Relaxed structures: CaMg2Cu2

In CaMg2Cu2, a fraction x of the Ca atoms was replaced by Sc. Every composition used one cell of 10 atoms with 2 of these sites, and the atoms and the lattice relaxed.

CaMg2Cu2 (P-1), relaxed in PBEsol (our DFT code):
{"group": "P-1", "cell": {"a": 4.014, "b": 5.176, "c": 5.543, "alpha": 103.32, "beta": 111.03, "gamma": 90.06}, "sites": [["Ca", "1a", 0, 0, 0], ["Cu", "2i", 0.2735, 0.8902, 0.5472], ["Mg", "2i", 0.3459, 0.424, 0.6927]]}

CaMg2Cu2 (P-1), relaxed in BEEF-vdW (VASP):
{"group": "P-1", "cell": {"a": 4.122, "b": 5.268, "c": 5.647, "alpha": 103.79, "beta": 111.2, "gamma": 90.1}, "sites": [["Ca", "1a", 0, 0, 0], ["Cu", "2i", 0.2741, 0.8856, 0.5486], ["Mg", "2i", 0.3474, 0.4245, 0.6955]]}

CaMg2Cu2 (P-1), relaxed in r2SCAN (our DFT code):
{"group": "P-1", "cell": {"a": 4.045, "b": 5.195, "c": 5.592, "alpha": 103.28, "beta": 110.93, "gamma": 90.04}, "sites": [["Ca", "1a", 0, 0, 0], ["Cu", "2i", 0.2724, 0.8907, 0.5449], ["Mg", "2i", 0.3443, 0.4234, 0.6901]]}

CaMg2Cu2 (P-1), relaxed in HSE12s (our DFT code):
{"group": "P-1", "cell": {"a": 4.138, "b": 5.256, "c": 5.661, "alpha": 103.84, "beta": 111.11, "gamma": 90.06}, "sites": [["Ca", "1a", 0, 0, 0], ["Cu", "2i", 0.2731, 0.8867, 0.5464], ["Mg", "2i", 0.3453, 0.4225, 0.6924]]}

CaMg2Cu2 (P-1), relaxed in HSE06 (our DFT code):
{"group": "P-1", "cell": {"a": 4.117, "b": 5.243, "c": 5.637, "alpha": 103.64, "beta": 111.12, "gamma": 90.09}, "sites": [["Ca", "1a", 0, 0, 0], ["Cu", "2i", 0.273, 0.8877, 0.5462], ["Mg", "2i", 0.3451, 0.4226, 0.6916]]}

CaMg2Cu2 (P-1), relaxed in LDA (CP2K):
{"group": "P-1", "cell": {"a": 3.99, "b": 5.144, "c": 5.479, "alpha": 77.06, "beta": 68.92, "gamma": 89.99}, "sites": [["Ca", "1a", 0, 0, 0], ["Cu", "2i", 0.2737, 0.8904, 0.4529], ["Mg", "2i", 0.3454, 0.4229, 0.3051]]}

CaScMg4Cu4 (P-1), relaxed in BEEF-vdW (VASP):
{"group": "P-1", "cell": {"a": 5.438, "b": 6.606, "c": 6.61, "alpha": 105.6, "beta": 113.99, "gamma": 92.0}, "sites": [["Ca", "1g", 0, 0.5, 0.5], ["Cu", "2i", 0.4248, 0.2979, 0.4023], ["Cu", "2i", 0.4436, 0.8063, 0.9255], ["Mg", "2i", 0.2997, 0.033, 0.6088], ["Mg", "2i", 0.3005, 0.5426, 0.118], ["Sc", "1a", 0, 0, 0]]}

CaScMg4Cu4 (P-1), relaxed in r2SCAN (our DFT code):
{"group": "P-1", "cell": {"a": 5.365, "b": 6.522, "c": 6.523, "alpha": 105.85, "beta": 113.57, "gamma": 92.18}, "sites": [["Ca", "1g", 0, 0.5, 0.5], ["Cu", "2i", 0.4273, 0.3012, 0.4017], ["Cu", "2i", 0.4478, 0.8087, 0.9242], ["Mg", "2i", 0.3038, 0.0329, 0.6108], ["Mg", "2i", 0.3047, 0.5433, 0.1195], ["Sc", "1a", 0, 0, 0]]}

CaScMg4Cu4 (P-1), relaxed in HSE12s (our DFT code):
{"group": "P-1", "cell": {"a": 5.441, "b": 6.599, "c": 6.601, "alpha": 73.22, "beta": 65.7, "gamma": 88.48}, "sites": [["Ca", "1h", 0.5, 0.5, 0.5], ["Cu", "2i", 0.0231, 0.7012, 0.4014], ["Cu", "2i", 0.4791, 0.8072, 0.074], ["Mg", "2i", 0.1831, 0.4558, 0.1189], ["Mg", "2i", 0.3075, 0.0327, 0.3906], ["Sc", "1a", 0, 0, 0]]}

CaScMg4Cu4 (P-1), relaxed in HSE06 (our DFT code):
{"group": "P-1", "cell": {"a": 5.388, "b": 6.595, "c": 6.596, "alpha": 105.41, "beta": 113.85, "gamma": 92.19}, "sites": [["Ca", "1g", 0, 0.5, 0.5], ["Cu", "2i", 0.4241, 0.2985, 0.4013], ["Cu", "2i", 0.4452, 0.8073, 0.9252], ["Mg", "2i", 0.3034, 0.0328, 0.6118], ["Mg", "2i", 0.3038, 0.5425, 0.12], ["Sc", "1a", 0, 0, 0]]}

CaScMg4Cu4 (P-1), relaxed in LDA (CP2K):
{"group": "P-1", "cell": {"a": 5.191, "b": 6.476, "c": 6.487, "alpha": 105.85, "beta": 112.38, "gamma": 94.04}, "sites": [["Ca", "1g", 0, 0.5, 0.5], ["Cu", "2i", 0.4222, 0.2975, 0.4008], ["Cu", "2i", 0.442, 0.8074, 0.9229], ["Mg", "2i", 0.3035, 0.5381, 0.1219], ["Mg", "2i", 0.3037, 0.0329, 0.6164], ["Sc", "1a", 0, 0, 0]]}

ScMg2Cu2 (P-1), relaxed in PBEsol (our DFT code) (doubtful: the cells may differ in a second way, such as a distortion that only some of them made, so their differences needn't come from the stated change):
{"group": "P-1", "cell": {"a": 4.44, "b": 4.461, "c": 5.237, "alpha": 89.89, "beta": 89.76, "gamma": 60.57}, "sites": [["Cu", "2i", 0.3334, 0.3363, 0.8753], ["Mg", "2i", 0.333, 0.3317, 0.3641], ["Sc", "1a", 0, 0, 0]]}

ScMg2Cu2 (P-1), relaxed in HSE12s (our DFT code) (doubtful: the cells may differ in a second way, such as a distortion that only some of them made, so their differences needn't come from the stated change):
{"group": "P-1", "cell": {"a": 4.549, "b": 4.572, "c": 5.262, "alpha": 89.88, "beta": 89.81, "gamma": 60.35}, "sites": [["Cu", "2i", 0.333, 0.3356, 0.8752], ["Mg", "2i", 0.3331, 0.3321, 0.365], ["Sc", "1a", 0, 0, 0]]}

ScMg2Cu2 (P-1), relaxed in LDA (CP2K) (doubtful: the cells may differ in a second way, such as a distortion that only some of them made, so their differences needn't come from the stated change):
{"group": "P-1", "cell": {"a": 4.385, "b": 4.407, "c": 5.226, "alpha": 89.76, "beta": 89.65, "gamma": 60.63}, "sites": [["Cu", "2i", 0.3336, 0.3358, 0.8755], ["Mg", "2i", 0.3329, 0.3325, 0.3652], ["Sc", "1a", 0, 0, 0]]}
